Relaxed structures: Nb3Ga

In Nb3Ga, every Nb atom was replaced by Ti, V or Ta. Each began in the structure of Nb3Ga, and the atoms and the lattice relaxed within its symmetry.

Nb3Ga (Pm-3n), relaxed in AM05 (VASP):
{"group": "Pm-3n", "cell": {"a": 5.136}, "sites": [["Ga", "2a", 0, 0, 0], ["Nb", "6c", 0, 0.5, 0.25]]}

Nb3Ga (Pm-3n), relaxed in mBEEF (VASP):
{"group": "Pm-3n", "cell": {"a": 5.132}, "sites": [["Ga", "2a", 0, 0, 0], ["Nb", "6c", 0, 0.5, 0.25]]}

Ti3Ga (Pm-3n), relaxed in AM05 (VASP):
{"group": "Pm-3n", "cell": {"a": 5.007}, "sites": [["Ga", "2a", 0, 0, 0], ["Ti", "6c", 0, 0.5, 0.25]]}

Ti3Ga (Pm-3n), relaxed in mBEEF (VASP):
{"group": "Pm-3n", "cell": {"a": 5.059}, "sites": [["Ga", "2a", 0, 0, 0], ["Ti", "6c", 0, 0.5, 0.25]]}

Ti3Ga (Pm-3n), relaxed in HISS (our DFT code):
{"group": "Pm-3n", "cell": {"a": 5.061}, "sites": [["Ga", "2a", 0, 0, 0], ["Ti", "6c", 0, 0.5, 0.25]]}

V3Ga (Pm-3n), relaxed in AM05 (VASP):
{"group": "Pm-3n", "cell": {"a": 4.722}, "sites": [["Ga", "2a", 0, 0, 0], ["V", "6c", 0, 0.5, 0.25]]}

V3Ga (Pm-3n), relaxed in mBEEF (VASP):
{"group": "Pm-3n", "cell": {"a": 4.744}, "sites": [["Ga", "2a", 0, 0, 0], ["V", "6c", 0, 0.5, 0.25]]}

V3Ga (Pm-3n), relaxed in HISS (our DFT code):
{"group": "Pm-3n", "cell": {"a": 4.717}, "sites": [["Ga", "2a", 0, 0, 0], ["V", "6c", 0, 0.5, 0.25]]}

V3Ga (Pm-3n), relaxed in HSE06 (our DFT code):
{"group": "Pm-3n", "cell": {"a": 4.736}, "sites": [["Ga", "2a", 0, 0, 0], ["V", "6c", 0, 0.5, 0.25]]}

Ta3Ga (Pm-3n), relaxed in AM05 (VASP):
{"group": "Pm-3n", "cell": {"a": 5.126}, "sites": [["Ga", "2a", 0, 0, 0], ["Ta", "6c", 0, 0.5, 0.25]]}

Ta3Ga (Pm-3n), relaxed in rSCAN (VASP):
{"group": "Pm-3n", "cell": {"a": 5.162}, "sites": [["Ga", "2a", 0, 0, 0], ["Ta", "6c", 0, 0.5, 0.25]]}

Ta3Ga (Pm-3n), relaxed in mBEEF (VASP):
{"group": "Pm-3n", "cell": {"a": 5.112}, "sites": [["Ga", "2a", 0, 0, 0], ["Ta", "6c", 0, 0.5, 0.25]]}

Ta3Ga (Pm-3n), relaxed in HISS (our DFT code):
{"group": "Pm-3n", "cell": {"a": 5.155}, "sites": [["Ga", "2a", 0, 0, 0], ["Ta", "6c", 0, 0.5, 0.25]]}

V3Ga (Pm-3n), held on the lattice of Nb3Ga, spin-polarized, relaxed in r2SCAN (our DFT code):
{"group": "Pm-3n", "cell": {"a": 5.164}, "sites": [["Ga", "2a", 0, 0, 0], ["V", "6c", 0, 0.5, 0.25]]}

V3Ga (Pm-3n), held on the lattice of Nb3Ga, spin-polarized, relaxed in PBEsol (our DFT code):
{"group": "Pm-3n", "cell": {"a": 5.122}, "sites": [["Ga", "2a", 0, 0, 0], ["V", "6c", 0, 0.5, 0.25]]}

V3Ga (Pm-3n), held on the lattice of Nb3Ga, spin-polarized, relaxed in AM05 (VASP):
{"group": "Pm-3n", "cell": {"a": 5.136}, "sites": [["Ga", "2a", 0, 0, 0], ["V", "6c", 0, 0.5, 0.25]]}

V3Ga (Pm-3n), held on the lattice of Nb3Ga, spin-polarized, relaxed in mBEEF (VASP):
{"group": "Pm-3n", "cell": {"a": 5.132}, "sites": [["Ga", "2a", 0, 0, 0], ["V", "6c", 0, 0.5, 0.25]]}

V3Ga (Pm-3n), held on the lattice of Nb3Ga, spin-polarized, relaxed in HISS (our DFT code) (doubtful):
{"group": "Pm-3n", "cell": {"a": 5.139}, "sites": [["Ga", "2a", 0, 0, 0], ["V", "6c", 0, 0.5, 0.25]]}

V3Ga (Pm-3n), held on the lattice of Nb3Ga, spin-polarized, relaxed in HSE06 (our DFT code) (doubtful):
{"group": "Pm-3n", "cell": {"a": 5.146}, "sites": [["Ga", "2a", 0, 0, 0], ["V", "6c", 0, 0.5, 0.25]]}
